Crystal record: BaAg2SiSTe3 (P1)

The starting structure is a calculated one from the Open Quantum Materials Database.

How was it computed?
We optimised the atoms and lattice with plane-wave r2SCAN in our DFT code. For comparison we relaxed it with PBEsol (our DFT code) and the machine-learned potential SevenNet-0.

Computing times, on virtual CPUs of a shared AMD EPYC server
Method | k-points | One run
r2SCAN (our DFT code) | 5×4×4 | 2.7 min on 1 CPU
r2SCAN (VASP) | 5×4×4 | not given
PBEsol (our DFT code) | 5×4×4 | 81 s on 1 CPU
rSCAN (GPAW) | 5×4×4 | not given
mBEEF (VASP) | 5×4×4 | not given
HSE06 (VASP) | 3×2×2 | not given
r2SCAN50 (our DFT code) | 3×2×2 | 2.2 min on 1 CPU
SevenNet-0 | n/a | under 1 s on 1 CPU
One run is the wall time to compute the 8-atom cell from scratch, at fixed geometry with those k-points, plus any analysis of its bands, orbitals and charges, which differs between methods.

The formation energy's elemental references include the S8 molecule.

Where are the atoms?
data_BaAg2SiSTe3
_symmetry_space_group_name_H-M 'P1'
_symmetry_Int_Tables_number 1
_cell_length_a 6.511
_cell_length_b 6.867
_cell_length_c 6.967
_cell_angle_alpha 99.67
_cell_angle_beta 112.14
_cell_angle_gamma 114.79
loop_
_atom_site_label
_atom_site_fract_x
_atom_site_fract_y
_atom_site_fract_z
Si1 0.5577 0.7061 0.2054
S1 0.8918 0.7344 0.1992
Ag1 0.0079 0.9951 0.9858
Ag2 0.9969 0.3963 0.2284
Te1 0.5369 0.6501 0.5485
Te2 0.1332 0.3735 0.863
Te3 0.5418 0.0637 0.185
Ba1 0.4319 0.1288 0.6519

Si has 1 S at 2.12 and 3 Te at 2.53 to 2.54 Å.

What does the calculation predict?
Property | r2SCAN | PBEsol | SevenNet-0
Formation energy (eV/atom) | −0.733 | −0.596 | −0.655
Bulk modulus (GPa) | n/a | 29 | 24
Shear modulus (GPa) | n/a | 14 | 8

What is known of its stability?
At 0 K, PBEsol finds no imaginary vibration at the zone centre.